Relaxed structures: Ge3Si

One point defect at a time was put into Ge3Si: Ge vacancy (next to 3 Ge and 1 Si); Si-on-Ge antisite (next to 3 Ge and 1 Si); Cu interstitial. The perfect cell has 36 atoms. Its lattice was held, and the atoms relaxed.

A neutral Ge vacancy (next to 3 Ge and 1 Si) in Ge3Si (P3m1), 36-atom cell, relaxed in PBE (GPAW):
{"group": "R3m", "cell": {"a": 12.015, "c": 19.827}, "sites": [["Ge", "3a", 0, 0, 0.3106], ["Ge", "3a", 0, 0, 0.6447], ["Ge", "9b", 0.1902, 0.0951, 0.0147], ["Ge", "9b", 0.2193, 0.1096, 0.8175], ["Ge", "9b", 0.2199, 0.11, 0.1435], ["Ge", "9b", 0.2207, 0.1104, 0.69], ["Ge", "9b", 0.2219, 0.111, 0.4807], ["Ge", "9b", 0.222, 0.444, 0.0209], ["Ge", "18c", 0.0061, 0.3383, 0.6445], ["Si", "3a", 0, 0, 0.1878], ["Si", "3a", 0, 0, 0.5214], ["Si", "3a", 0, 0, 0.8648], ["Si", "18c", 0.0021, 0.3352, 0.854]]}

A neutral Si-on-Ge antisite (next to 3 Ge and 1 Si) in Ge3Si (P3m1), 36-atom cell, relaxed in PBE (GPAW):
{"group": "R3m", "cell": {"a": 12.015, "c": 19.827}, "sites": [["Ge", "3a", 0, 0, 0.3108], ["Ge", "3a", 0, 0, 0.6441], ["Ge", "9b", 0.2186, 0.1093, 0.0202], ["Ge", "9b", 0.2217, 0.1108, 0.1468], ["Ge", "9b", 0.2218, 0.1109, 0.8146], ["Ge", "9b", 0.2219, 0.1109, 0.688], ["Ge", "9b", 0.2221, 0.1111, 0.3544], ["Ge", "9b", 0.2221, 0.1111, 0.4806], ["Ge", "18c", 0.0001, 0.333, 0.9774], ["Si", "3a", 0, 0, 0.1876], ["Si", "3a", 0, 0, 0.5208], ["Si", "3a", 0, 0, 0.8566], ["Si", "3a", 0, 0, 0.9775], ["Si", "18c", 0.0001, 0.3331, 0.1874]]}

A neutral Cu interstitial in Ge3Si (P3m1), 36-atom cell, relaxed in PBE (GPAW):
{"group": "R3m", "cell": {"a": 12.015, "c": 19.827}, "sites": [["Cu", "3a", 0, 0, 0.0086], ["Ge", "9b", 0.1091, 0.5545, 0.5861], ["Ge", "9b", 0.1103, 0.2206, 0.5874], ["Ge", "9b", 0.1104, 0.5552, 0.7953], ["Ge", "9b", 0.1105, 0.2209, 0.7934], ["Ge", "9b", 0.1109, 0.2219, 0.4611], ["Ge", "9b", 0.1111, 0.2222, 0.2549], ["Ge", "9b", 0.2212, 0.1106, 0.0844], ["Ge", "9b", 0.2219, 0.4438, 0.4172], ["Ge", "9b", 0.2222, 0.4443, 0.0844], ["Si", "9b", 0.2216, 0.1108, 0.2947], ["Si", "9b", 0.222, 0.111, 0.9602], ["Si", "9b", 0.2222, 0.4443, 0.2944]]}
